Relaxed structures: Zn3V2O8

Biaxial strain was applied to Zn3V2O8 in the (0001) plane. Positive strain is tensile. Indices refer to the conventional cell of the ordered crystal (R-3m). The atoms and the rest of the lattice relaxed, so that the only stress is the imposed one.

Zn3V2O8 (R-3m), -2% biaxial strain in the (0001) plane, relaxed in HSE06 (our DFT code):
{"group": "R-3m", "cell": {"a": 5.897, "c": 14.084}, "sites": [["O", "6c", 0, 0, 0.2463], ["O", "18h", 0.0256, 0.5128, 0.25], ["V", "6c", 0, 0, 0.3751], ["Zn", "9d", 0, 0.5, 0.5]]}

Zn3V2O8 (R-3m), -2% biaxial strain in the (0001) plane, relaxed in PBEsol (Quantum ESPRESSO):
{"group": "R-3m", "cell": {"a": 5.85, "c": 14.136}, "sites": [["O", "6c", 0, 0, 0.2473], ["O", "18h", 0.0195, 0.5098, 0.2491], ["V", "6c", 0, 0, 0.3755], ["Zn", "9d", 0, 0.5, 0.5]]}

Zn3V2O8 (R-3m), -2% biaxial strain in the (0001) plane, relaxed in r2SCAN (our DFT code):
{"group": "R-3m", "cell": {"a": 5.858, "c": 14.134}, "sites": [["O", "6c", 0, 0, 0.2471], ["O", "18h", 0.0206, 0.5103, 0.2492], ["V", "6c", 0, 0, 0.3754], ["Zn", "9d", 0, 0.5, 0.5]]}

Zn3V2O8 (R-3m), -1% biaxial strain in the (0001) plane, relaxed in HSE06 (our DFT code):
{"group": "R-3m", "cell": {"a": 5.957, "c": 13.974}, "sites": [["O", "6c", 0, 0, 0.245], ["O", "18h", 0.0279, 0.514, 0.2501], ["V", "6c", 0, 0, 0.3752], ["Zn", "9d", 0, 0.5, 0.5]]}

Zn3V2O8 (R-3m), -1% biaxial strain in the (0001) plane, relaxed in PBEsol (Quantum ESPRESSO):
{"group": "R-3m", "cell": {"a": 5.909, "c": 14.012}, "sites": [["O", "6c", 0, 0, 0.2459], ["O", "18h", 0.0218, 0.5109, 0.2493], ["V", "6c", 0, 0, 0.3756], ["Zn", "9d", 0, 0.5, 0.5]]}

Zn3V2O8 (R-3m), -1% biaxial strain in the (0001) plane, relaxed in r2SCAN (our DFT code):
{"group": "R-3m", "cell": {"a": 5.917, "c": 14.017}, "sites": [["O", "6c", 0, 0, 0.2458], ["O", "18h", 0.0228, 0.5114, 0.2494], ["V", "6c", 0, 0, 0.3755], ["Zn", "9d", 0, 0.5, 0.5]]}

Zn3V2O8 (R-3m), +1% biaxial strain in the (0001) plane, relaxed in HSE06 (our DFT code):
{"group": "R-3m", "cell": {"a": 6.077, "c": 13.757}, "sites": [["O", "6c", 0, 0, 0.242], ["O", "18h", 0.0326, 0.5163, 0.2507], ["V", "6c", 0, 0, 0.3751], ["Zn", "9d", 0, 0.5, 0.5]]}

Zn3V2O8 (R-3m), +1% biaxial strain in the (0001) plane, relaxed in PBEsol (Quantum ESPRESSO):
{"group": "R-3m", "cell": {"a": 6.029, "c": 13.772}, "sites": [["O", "6c", 0, 0, 0.243], ["O", "18h", 0.0263, 0.5132, 0.2497], ["V", "6c", 0, 0, 0.3758], ["Zn", "9d", 0, 0.5, 0.5]]}

Zn3V2O8 (R-3m), +1% biaxial strain in the (0001) plane, relaxed in r2SCAN (our DFT code):
{"group": "R-3m", "cell": {"a": 6.037, "c": 13.789}, "sites": [["O", "6c", 0, 0, 0.243], ["O", "18h", 0.0274, 0.5137, 0.2499], ["V", "6c", 0, 0, 0.3756], ["Zn", "9d", 0, 0.5, 0.5]]}

Zn3V2O8 (R-3m), +2% biaxial strain in the (0001) plane, relaxed in HSE06 (our DFT code):
{"group": "R-3m", "cell": {"a": 6.137, "c": 13.651}, "sites": [["O", "6c", 0, 0, 0.2404], ["O", "18h", 0.0349, 0.5175, 0.2511], ["V", "6c", 0, 0, 0.375], ["Zn", "9d", 0, 0.5, 0.5]]}

Zn3V2O8 (R-3m), +2% biaxial strain in the (0001) plane, relaxed in PBEsol (Quantum ESPRESSO):
{"group": "R-3m", "cell": {"a": 6.088, "c": 13.656}, "sites": [["O", "6c", 0, 0, 0.2415], ["O", "18h", 0.0287, 0.5143, 0.25], ["V", "6c", 0, 0, 0.3757], ["Zn", "9d", 0, 0.5, 0.5]]}

Zn3V2O8 (R-3m), +2% biaxial strain in the (0001) plane, relaxed in r2SCAN (our DFT code):
{"group": "R-3m", "cell": {"a": 6.097, "c": 13.677}, "sites": [["O", "6c", 0, 0, 0.2414], ["O", "18h", 0.0297, 0.5149, 0.2502], ["V", "6c", 0, 0, 0.3755], ["Zn", "9d", 0, 0.5, 0.5]]}

Zn3V2O8 (R-3m), +2% biaxial strain in the (0001) plane, other dimensions held, relaxed in HSE06 (our DFT code):
{"group": "R-3m", "cell": {"a": 6.137, "c": 13.864}, "sites": [["O", "6c", 0, 0, 0.2412], ["O", "18h", 0.0358, 0.5179, 0.2507], ["V", "6c", 0, 0, 0.3748], ["Zn", "9d", 0, 0.5, 0.5]]}

Zn3V2O8 (R-3m), +2% biaxial strain in the (0001) plane, other dimensions held, relaxed in PBEsol (Quantum ESPRESSO):
{"group": "R-3m", "cell": {"a": 6.088, "c": 13.891}, "sites": [["O", "6c", 0, 0, 0.2424], ["O", "18h", 0.0297, 0.5148, 0.2496], ["V", "6c", 0, 0, 0.3755], ["Zn", "9d", 0, 0.5, 0.5]]}

Zn3V2O8 (R-3m), +2% biaxial strain in the (0001) plane, other dimensions held, relaxed in r2SCAN (our DFT code):
{"group": "R-3m", "cell": {"a": 6.097, "c": 13.902}, "sites": [["O", "6c", 0, 0, 0.2423], ["O", "18h", 0.0306, 0.5153, 0.2498], ["V", "6c", 0, 0, 0.3753], ["Zn", "9d", 0, 0.5, 0.5]]}
